Relaxed structures: TaNbAsP

Films of TaNbAsP with (010) faces were cut to different thicknesses. Each has the bulk's composition, and bare surfaces. Indices refer to the conventional cell of the ordered crystal (Imm2). The in-plane lattice was held at the bulk's, and all atoms relaxed.

The (010) surface of TaNbAsP (Imm2), 5.1 Å film, relaxed in PBEsol (GPAW):
12
Lattice="3.3462 0 0 0 11.44 0 0 0 16.4043" pbc="T T F"
As 1.673 4.632 6.419
Nb 1.673 0.098 6.47
P 0 1.866 6.513
Ta 0 8.722 6.882
Ta 1.673 2.777 8.202
Nb 0 5.572 8.202
P 1.673 7.449 8.202
As 0 10.814 8.202
Ta 0 8.722 9.523
Nb 1.673 0.098 9.935
P 0 1.866 9.891
As 1.673 4.632 9.985
